Relaxed structures: GaN

One point defect at a time was put into GaN: Ga vacancy; H interstitial; F interstitial. The perfect cell has 36 atoms. Its lattice was held, and the atoms relaxed.

A neutral H interstitial in GaN (P63mc), 36-atom cell, relaxed in PBEsol (VASP):
37
Lattice="-4.7722 -2.7552 5.1836 0 5.5105 5.1836 -4.7722 2.7552 -5.1836" pbc="T T T"
N -6.322 1.813 -3.196
N -3.136 1.818 -3.181
N -4.728 4.568 -3.196
N -7.915 0.904 -0.609
N -4.737 0.883 -0.62
N -1.553 0.891 -0.605
N -6.322 3.647 -0.603
N -3.143 3.621 -0.597
N -4.755 6.414 -0.597
Ga -6.317 1.802 0.018
Ga -3.147 1.795 0.037
Ga -4.731 4.566 0.019
N -4.726 -0.941 2.006
N -6.31 1.802 1.958
N -3.138 1.81 1.988
N -7.914 4.58 1.958
N -4.706 4.581 1.969
N -1.541 4.567 2.002
Ga -6.296 3.663 2.487
Ga -7.903 0.9 2.631
Ga -4.729 0.899 2.626
Ga -1.548 0.893 2.628
Ga -3.136 3.644 2.623
Ga -4.732 6.409 2.623
H -7.536 2.946 4.04
N -6.668 3.448 4.413
N -4.722 0.884 4.574
N -3.152 3.648 4.564
Ga -4.735 -0.946 5.218
Ga -3.146 1.819 5.201
Ga -4.703 4.582 5.246
Ga -1.567 4.568 5.22
Ga -6.296 1.719 5.269
Ga -7.98 4.634 5.269
Ga -4.72 0.897 7.815
Ga -3.134 3.646 7.81
Ga -6.317 3.651 7.814

A neutral F interstitial in GaN (P63mc), 36-atom cell, spin-polarized, relaxed in PBEsol (VASP):
{"group": "R3m", "cell": {"a": 9.544, "c": 15.551}, "sites": [["F", "3a", 0, 0, 0.1219], ["Ga", "9b", 0.1087, 0.2174, 0.6702], ["Ga", "9b", 0.1088, 0.5544, 0.0072], ["Ga", "9b", 0.1103, 0.2207, 0.006], ["Ga", "9b", 0.2211, 0.1106, 0.1723], ["Ga", "9b", 0.2214, 0.1107, 0.8397], ["Ga", "9b", 0.2217, 0.1109, 0.5052], ["N", "9b", 0.1024, 0.5512, 0.8844], ["N", "9b", 0.1104, 0.2209, 0.5452], ["N", "9b", 0.1109, 0.2218, 0.8806], ["N", "9b", 0.2162, 0.4324, 0.7096], ["N", "9b", 0.2201, 0.1101, 0.7147], ["N", "9b", 0.2219, 0.4439, 0.0472]]}
